Trigonal Zr2V2AlN3 from first principles

This crystal was derived from Zr2Ti2AlN3 (P3m1; itself made from Ti4AlN3 by substitution) by replacing Ti by V.

We optimised the atoms and lattice with plane-wave LDA, keeping the symmetry. For comparison we relaxed it with the machine-learned potential PET-OMat-S and r2SCAN.

Computing times, on virtual CPUs of a shared Intel Xeon (Granite Rapids) server
Method | k-points | One run
LDA | 12×12×1 | 63 s on 1 CPU
r2SCAN | 12×12×1 | 92 s on 1 CPU
HSE06 | 7×7×1 | 5.9 min on 2 CPUs
PET-OMat-S | n/a | under 1 s on 1 CPU
One run is the wall time to compute the 16-atom cell from scratch, at fixed geometry with those k-points, plus any analysis of its bands, orbitals and charges, which differs between methods.

The density of states is a broadened average over interpolated bands, and can be 20% or more from the value at the Fermi level itself.

Trigonal, P3m1 (No. 156), with a = 3.044 Å, c = 23.393 Å
N 1a (0, 0, 0.0962), 1c (2/3, 1/3, 0.5970), 1b (1/3, 2/3, 0.5032), 1a (0, 0, 0.4092), 1c (2/3, 1/3, 0.8847), 1b (1/3, 2/3, 0.0012)
Al 1a (0, 0, 0.7546), 1c (2/3, 1/3, 0.2524)
V 1c (2/3, 1/3, 0.4537), 1a (0, 0, 0.5531), 1b (1/3, 2/3, 0.8436), 1c (2/3, 1/3, 0.0513)
Zr 1b (1/3, 2/3, 0.6531), 1b (1/3, 2/3, 0.1508), 1a (0, 0, 0.9423), 1b (1/3, 2/3, 0.3536)

Property | Method and value
Formation energy (eV/atom) | LDA gives −1.312, PET-OMat-S gives −1.070, r2SCAN gives −1.143
Volume per atom (Å³) | LDA gives 11.73, PET-OMat-S gives 12.40, r2SCAN gives 12.24
Bulk modulus (GPa) | PET-OMat-S gives 177
Density of states within 0.4 eV of E_F (states/eV per atom) | LDA gives 0.59, r2SCAN gives 0.61

It has no band gap in LDA, and the states at the Fermi level are mainly V d.

At 0 K, PET-OMat-S finds it unstable, with imaginary vibration in a supercell of 64 atoms (down to 103i cm⁻¹).